MgCdHgSe3 (Cm)

MgCdHgSe3 was built from MgCdHgTe3 (Cm; itself made from CdTe by substitution) by replacing Te by Se.

The geometry is from r2SCAN (our DFT code, 500 eV cutoff) under symmetry constraints. Single-point runs followed with the hybrid HSE06 (VASP).

Computing times, on virtual CPUs of a shared AMD EPYC server
Method | k-points | One run
r2SCAN (our DFT code) | 6×6×6 | 2.4 min on 1 CPU
r2SCAN-L (VASP) | 6×6×6 | not given
SCAN (VASP) | 6×6×6 | not given
HSE06 (VASP) | 3×3×3 | not given
M06-2X (VASP) | 3×3×3 | not given
One run is the wall time to compute the 6-atom cell from scratch, at fixed geometry with those k-points, plus any analysis of its bands, orbitals and charges, which differs between methods.

Spin-orbit coupling is left out of the properties listed below, though the crystal holds Hg. For the thermal conductivity, force constants were fitted to randomly displaced supercells, with k-meshes of their own, for the phonons' Boltzmann equation with three-phonon, four-phonon and isotope scattering. The crystal is perfect, ordered and at its 0 K volume, and conduction and scattering by electrons are left out. With r2SCAN or PBEsol, half of about 90 measured crystals came within a fifth and nine in ten within a factor of 2, not counting the softest and most anharmonic, for which no value is given. Heat that tunnels between modes is added, by Wigner's formula. A random alloy can conduct several times less than an ordered one, and tens of times less if its masses differ widely. A learned potential lacks long-range dipole forces, and is typically 10 to 25% from DFT.

The crystal is monoclinic (Cm). Its primitive cell in fractional coordinates:
a, b, c = 4.319, 6.065, 7.448 Å; α, β, γ = 65.98°, 106.86°, 90°
Mg 0.6664 0.3368 0.3329
Cd 0.0013 0.9986 0.0026
Se 0.505 0.2489 0.01
Se 0.1654 0.5697 0.3307
Se 0.8296 0.9296 0.6593
Hg 0.3323 0.6663 0.6646

Method | Band gap (eV) | Formation energy (eV/atom) | Volume per atom (Å³) | Mean lattice thermal conductivity at 300 K (W/(m K))
r2SCAN | 1.06 | −0.820 | 28.16 | 1.55
HSE06 | 1.54 | n/a | n/a | n/a

In r2SCAN the gap is direct; the valence edge is mainly Se p. M06-2X typically makes a semiconductor's gap 2.3 eV too wide. The hybrid M06-2X in the program VASP disagrees on the band gap, giving 3.81 eV. Local-orbital LDA in the program CP2K disagrees on the band gap, giving 0.44 eV.

At 0 K, r2SCAN finds no imaginary vibration at the zone centre.